Relaxed structures: TaS2

The amount of In in TaS2 was varied, by putting it in place of one Ta atom in cells of 36, 21 and 12 atoms. In each cell the atoms and the lattice relaxed.

In substituting for Ta in TaS2 (R-3m), 8.33% In, relaxed in r2SCAN+D3(BJ):
{"group": "C2/m", "cell": {"a": 15.617, "b": 10.245, "c": 11.789, "beta": 129.43}, "sites": [["In", "2a", 0, 0, 0], ["S", "4i", 0.1168, 0.5, 0.1852], ["S", "4i", 0.1174, 0, 0.9195], ["S", "4i", 0.1256, 0, 0.4384], ["S", "4i", 0.1359, 0.5, 0.6969], ["S", "8j", 0.1211, 0.3338, 0.9323], ["S", "8j", 0.1229, 0.1778, 0.1942], ["S", "8j", 0.1265, 0.1699, 0.6824], ["S", "8j", 0.1287, 0.3357, 0.4446], ["Ta", "2c", 0, 0, 0.5], ["Ta", "4g", 0, 0.3285, 0], ["Ta", "4h", 0, 0.3494, 0.5], ["Ta", "4i", 0.0016, 0.5, 0.7352], ["Ta", "8j", 0.0014, 0.1717, 0.7325]]}

In substituting for Ta in TaS2 (R-3m), 8.33% In, relaxed in rVV10:
{"group": "C2/m", "cell": {"a": 15.759, "b": 10.378, "c": 11.943, "beta": 129.78}, "sites": [["In", "2a", 0, 0, 0], ["S", "4i", 0.1177, 0.5, 0.1859], ["S", "4i", 0.1187, 0, 0.9204], ["S", "4i", 0.1279, 0, 0.4412], ["S", "4i", 0.1346, 0.5, 0.6939], ["S", "8j", 0.1218, 0.3337, 0.9328], ["S", "8j", 0.1239, 0.1787, 0.1965], ["S", "8j", 0.1297, 0.1686, 0.6848], ["S", "8j", 0.1302, 0.3358, 0.4455], ["Ta", "2c", 0, 0, 0.5], ["Ta", "4g", 0, 0.3282, 0], ["Ta", "4h", 0, 0.3426, 0.5], ["Ta", "4i", 0.0013, 0.5, 0.7344], ["Ta", "8j", 0.0017, 0.1707, 0.7312]]}

In substituting for Ta in TaS2 (R-3m), 8.33% In, relaxed in HSE06+D3(BJ):
{"group": "C2/m", "cell": {"a": 15.228, "b": 10.092, "c": 11.614, "beta": 130.01}, "sites": [["In", "2a", 0, 0, 0], ["S", "4i", 0.1205, 0.5, 0.189], ["S", "4i", 0.1221, 0, 0.9233], ["S", "4i", 0.1311, 0, 0.4426], ["S", "4i", 0.1427, 0.5, 0.7024], ["S", "8j", 0.1259, 0.3335, 0.9364], ["S", "8j", 0.1277, 0.1775, 0.199], ["S", "8j", 0.1322, 0.1703, 0.6863], ["S", "8j", 0.1338, 0.3358, 0.4488], ["Ta", "2c", 0, 0, 0.5], ["Ta", "4g", 0, 0.3272, 0], ["Ta", "4h", 0, 0.3504, 0.5], ["Ta", "4i", 0.0027, 0.5, 0.7345], ["Ta", "8j", 0.0016, 0.1711, 0.7306]]}

In substituting for Ta in TaS2 (R-3m), 14.3% In, relaxed in r2SCAN+D3(BJ):
{"group": "R-3", "cell": {"a": 9.113, "c": 18.102}, "sites": [["In", "3a", 0, 0, 0], ["S", "6c", 0, 0, 0.2561], ["S", "18f", 0.0426, 0.81, 0.4167], ["S", "18f", 0.0531, 0.8019, 0.9169], ["Ta", "18f", 0.0316, 0.7922, 0.6656]]}

In substituting for Ta in TaS2 (R-3m), 14.3% In, relaxed in rVV10:
{"group": "R-3", "cell": {"a": 9.241, "c": 18.111}, "sites": [["In", "3a", 0, 0, 0], ["S", "6c", 0, 0, 0.2536], ["S", "18f", 0.0434, 0.2336, 0.4175], ["S", "18f", 0.0522, 0.2526, 0.9162], ["Ta", "18f", 0.0336, 0.2376, 0.6662]]}

In substituting for Ta in TaS2 (R-3m), 14.3% In, relaxed in HSE06+D3(BJ):
{"group": "R-3", "cell": {"a": 8.974, "c": 17.53}, "sites": [["In", "3a", 0, 0, 0], ["S", "6c", 0, 0, 0.2536], ["S", "18f", 0.0417, 0.2312, 0.42], ["S", "18f", 0.0534, 0.2505, 0.9131], ["Ta", "18f", 0.0306, 0.2408, 0.6654]]}

In substituting for Ta in TaS2 (R-3m), 25% In, relaxed in r2SCAN+D3(BJ):
{"group": "R-3m", "cell": {"a": 7.0, "c": 17.876}, "sites": [["In", "3a", 0, 0, 0], ["S", "6c", 0, 0, 0.2517], ["S", "18h", 0.0149, 0.5075, 0.2511], ["Ta", "9e", 0, 0.5, 0]]}

In substituting for Ta in TaS2 (R-3m), 25% In, relaxed in rVV10:
{"group": "R-3m", "cell": {"a": 7.123, "c": 17.849}, "sites": [["In", "3a", 0, 0, 0], ["S", "6c", 0, 0, 0.2506], ["S", "18h", 0.0168, 0.5084, 0.2504], ["Ta", "9e", 0, 0.5, 0]]}

In substituting for Ta in TaS2 (R-3m), 25% In, relaxed in HSE06+D3(BJ):
{"group": "R-3m", "cell": {"a": 6.886, "c": 17.308}, "sites": [["In", "3a", 0, 0, 0], ["S", "6c", 0, 0, 0.2483], ["S", "18h", 0.0143, 0.5072, 0.2475], ["Ta", "9e", 0, 0.5, 0]]}
